Relaxed structures: In7GaSb8

One point defect at a time was put into In7GaSb8: Sb vacancy (site 2 of 6); H interstitial. The perfect cell has 32 atoms. Its lattice was held, and the atoms relaxed.

In7GaSb8 (Pmm2), relaxed in r2SCAN:
{"group": "Pmm2", "cell": {"a": 4.606, "b": 9.21, "c": 12.987}, "sites": [["Ga", "1b", 0, 0.5, 0.5007], ["In", "1a", 0, 0, 0.4999], ["In", "1a", 0, 0, 0.9993], ["In", "1b", 0, 0.5, 0.0007], ["In", "2h", 0.5, 0.2535, 0.746], ["In", "2h", 0.5, 0.2546, 0.254], ["Sb", "1c", 0.5, 0, 0.3748], ["Sb", "1c", 0.5, 0, 0.8708], ["Sb", "1d", 0.5, 0.5, 0.3875], ["Sb", "1d", 0.5, 0.5, 0.8751], ["Sb", "2g", 0, 0.2507, 0.127], ["Sb", "2g", 0, 0.2599, 0.6187]]}

In7GaSb8 (Pmm2), relaxed in PBEsol:
{"group": "Pmm2", "cell": {"a": 4.579, "b": 9.17, "c": 12.904}, "sites": [["Ga", "1b", 0, 0.5, 0.5007], ["In", "1a", 0, 0, 0.5], ["In", "1a", 0, 0, 0.9994], ["In", "1b", 0, 0.5, 0.0008], ["In", "2h", 0.5, 0.2533, 0.7461], ["In", "2h", 0.5, 0.2547, 0.2541], ["Sb", "1c", 0.5, 0, 0.3746], ["Sb", "1c", 0.5, 0, 0.8708], ["Sb", "1d", 0.5, 0.5, 0.3875], ["Sb", "1d", 0.5, 0.5, 0.8749], ["Sb", "2g", 0, 0.2507, 0.1269], ["Sb", "2g", 0, 0.2597, 0.6186]]}

In7GaSb8 (Pmm2), relaxed in r2SCAN+D4:
{"group": "Pmm2", "cell": {"a": 4.587, "b": 9.17, "c": 12.932}, "sites": [["Ga", "1b", 0, 0.5, 0.5006], ["In", "1a", 0, 0, 0.5], ["In", "1a", 0, 0, 0.9991], ["In", "1b", 0, 0.5, 0.0008], ["In", "2h", 0.5, 0.2537, 0.7459], ["In", "2h", 0.5, 0.2545, 0.254], ["Sb", "1c", 0.5, 0, 0.3749], ["Sb", "1c", 0.5, 0, 0.8706], ["Sb", "1d", 0.5, 0.5, 0.3876], ["Sb", "1d", 0.5, 0.5, 0.8752], ["Sb", "2g", 0, 0.2506, 0.1271], ["Sb", "2g", 0, 0.2601, 0.6186]]}

A neutral Sb vacancy (site 2 of 6) in In7GaSb8 (Pmm2), 32-atom cell, relaxed in r2SCAN:
{"group": "Amm2", "cell": {"a": 9.21, "b": 9.212, "c": 25.975}, "sites": [["Ga", "4e", 0.5, 0.2487, 0.4993], ["In", "4c", 0.2291, 0, 0.6137], ["In", "4c", 0.2448, 0, 0.8814], ["In", "4c", 0.2526, 0, 0.123], ["In", "4c", 0.2585, 0, 0.3757], ["In", "4d", 0, 0.2187, 0.5106], ["In", "4d", 0, 0.2491, 0.2499], ["In", "4e", 0.5, 0.2372, 0.7471], ["Sb", "2a", 0, 0, 0.0615], ["Sb", "2a", 0, 0, 0.3147], ["Sb", "2a", 0, 0, 0.8147], ["Sb", "2b", 0.5, 0, 0.0563], ["Sb", "2b", 0.5, 0, 0.3072], ["Sb", "2b", 0.5, 0, 0.5558], ["Sb", "2b", 0.5, 0, 0.8175], ["Sb", "8f", 0.2465, 0.2433, 0.6836], ["Sb", "8f", 0.2547, 0.2434, 0.4436]]}

A neutral Sb vacancy (site 2 of 6) in In7GaSb8 (Pmm2), 32-atom cell, relaxed in PBEsol:
{"group": "Amm2", "cell": {"a": 9.17, "b": 9.159, "c": 25.808}, "sites": [["Ga", "4e", 0.5, 0.2478, 0.9999], ["In", "4c", 0.2203, 0, 0.1112], ["In", "4c", 0.2428, 0, 0.3822], ["In", "4c", 0.2518, 0, 0.6232], ["In", "4c", 0.2593, 0, 0.8754], ["In", "4d", 0, 0.2137, 0.012], ["In", "4d", 0, 0.2488, 0.7496], ["In", "4e", 0.5, 0.2344, 0.2465], ["Sb", "2a", 0, 0, 0.3146], ["Sb", "2a", 0, 0, 0.5609], ["Sb", "2a", 0, 0, 0.8147], ["Sb", "2b", 0.5, 0, 0.057], ["Sb", "2b", 0.5, 0, 0.3188], ["Sb", "2b", 0.5, 0, 0.5567], ["Sb", "2b", 0.5, 0, 0.806], ["Sb", "8f", 0.2457, 0.241, 0.1829], ["Sb", "8f", 0.254, 0.2421, 0.9443]]}

A neutral Sb vacancy (site 2 of 6) in In7GaSb8 (Pmm2), 32-atom cell, relaxed in r2SCAN+D4:
{"group": "Amm2", "cell": {"a": 9.17, "b": 9.173, "c": 25.863}, "sites": [["Ga", "4e", 0.5, 0.2481, 0.4997], ["In", "4c", 0.2239, 0, 0.6123], ["In", "4c", 0.2439, 0, 0.8819], ["In", "4c", 0.2523, 0, 0.1232], ["In", "4c", 0.2591, 0, 0.3755], ["In", "4d", 0, 0.2164, 0.5113], ["In", "4d", 0, 0.249, 0.2498], ["In", "4e", 0.5, 0.2356, 0.7467], ["Sb", "2a", 0, 0, 0.0612], ["Sb", "2a", 0, 0, 0.3147], ["Sb", "2a", 0, 0, 0.8148], ["Sb", "2b", 0.5, 0, 0.0564], ["Sb", "2b", 0.5, 0, 0.3064], ["Sb", "2b", 0.5, 0, 0.5564], ["Sb", "2b", 0.5, 0, 0.8181], ["Sb", "8f", 0.246, 0.242, 0.6831], ["Sb", "8f", 0.2544, 0.2426, 0.444]]}

A neutral H interstitial in In7GaSb8 (Pmm2), 32-atom cell, relaxed in r2SCAN:
33
Lattice="9.2125 0 0 0 -9.2099 0 -4.6062 0 -12.9874" pbc="T T T"
In 4.621 0 -12.916
Sb -2.341 -4.605 -11.408
Sb 2.263 -4.605 -11.402
Sb 2.241 0 -11.384
Sb -2.288 0 -11.29
In 2.242 -6.897 -9.763
In 2.242 -2.313 -9.763
In -2.342 -6.855 -9.72
In -2.342 -2.355 -9.72
Sb -0.036 -6.826 -8.081
Sb 4.538 -6.843 -8.115
Sb -0.036 -2.384 -8.081
Sb 4.538 -2.367 -8.115
Ga 4.257 -4.605 -6.678
Ga 0.025 -4.605 -6.611
In -0.045 0 -6.531
In 4.53 0 -6.544
H 5.631 -4.605 -5.642
Sb 2.168 -4.605 -5.029
Sb 2.249 0 -4.905
Sb 6.854 0 -4.931
Sb 7.324 -4.605 -4.782
In 2.256 -6.882 -3.327
In 2.256 -2.327 -3.328
In 6.933 -6.959 -3.244
In 6.933 -2.251 -3.243
Sb 4.57 -6.887 -1.697
Sb 4.57 -2.323 -1.698
Sb 0.013 -6.94 -1.611
Sb 0.013 -2.27 -1.611
In 4.549 0 -0.062
In 4.572 -4.605 -0.04
In 9.169 -4.605 -0.039

A neutral H interstitial in In7GaSb8 (Pmm2), 32-atom cell, relaxed in PBEsol:
33
Lattice="9.1585 0 0 0 -9.1701 0 -4.5793 0 -12.904" pbc="T T T"
In 4.597 0 -12.829
Sb -2.332 -4.585 -11.338
Sb 2.249 -4.585 -11.325
Sb 2.228 0 -11.313
Sb -2.27 0 -11.214
In 2.228 -6.87 -9.704
In -2.33 -6.825 -9.662
In -2.329 -2.345 -9.662
In 2.229 -2.301 -9.704
Sb 4.511 -6.816 -8.064
Sb 4.512 -2.355 -8.064
Sb -0.036 -6.803 -8.033
Sb -0.035 -2.367 -8.033
Ga 0.028 -4.585 -6.583
Ga 4.228 -4.585 -6.639
In -0.046 0 -6.49
In 4.498 0 -6.506
H 5.623 -4.586 -5.603
Sb 2.15 -4.585 -4.988
Sb 2.234 0 -4.87
Sb 6.809 0 -4.903
Sb 7.299 -4.585 -4.735
In 2.241 -6.853 -3.305
In 2.24 -2.317 -3.305
In 6.889 -6.934 -3.22
In 6.888 -2.235 -3.22
Sb 4.541 -6.856 -1.682
Sb 4.54 -2.314 -1.683
Sb 0.013 -6.913 -1.598
Sb 0.011 -2.257 -1.598
In 4.521 0 -0.065
In 4.545 -4.585 -0.038
In 9.109 -4.585 -0.044

A neutral H interstitial in In7GaSb8 (Pmm2), 32-atom cell, relaxed in r2SCAN+D4:
33
Lattice="9.1733 0 0 0 -9.17 0 -4.5867 0 -12.9316" pbc="T T T"
In 4.604 0 -12.856
Sb -2.332 -4.585 -11.361
Sb 2.254 -4.585 -11.353
Sb 2.231 0 -11.335
Sb -2.275 0 -11.239
In 2.236 -6.867 -9.72
In -2.331 -6.824 -9.678
In -2.331 -2.346 -9.678
In 2.236 -2.303 -9.72
Sb 4.522 -6.811 -8.077
Sb 4.522 -2.359 -8.077
Sb -0.034 -6.797 -8.048
Sb -0.034 -2.373 -8.048
Ga 0.022 -4.585 -6.587
Ga 4.238 -4.585 -6.644
In -0.046 0 -6.505
In 4.509 0 -6.518
H 5.596 -4.585 -5.603
Sb 2.154 -4.585 -5.009
Sb 2.239 0 -4.884
Sb 6.823 0 -4.913
Sb 7.298 -4.585 -4.76
In 2.245 -6.851 -3.314
In 2.245 -2.319 -3.314
In 6.903 -6.929 -3.231
In 6.903 -2.241 -3.231
Sb 4.55 -6.856 -1.693
Sb 4.55 -2.314 -1.693
Sb 0.013 -6.913 -1.604
Sb 0.013 -2.257 -1.604
In 4.529 0 -0.065
In 4.553 -4.585 -0.04
In 9.128 -4.585 -0.042
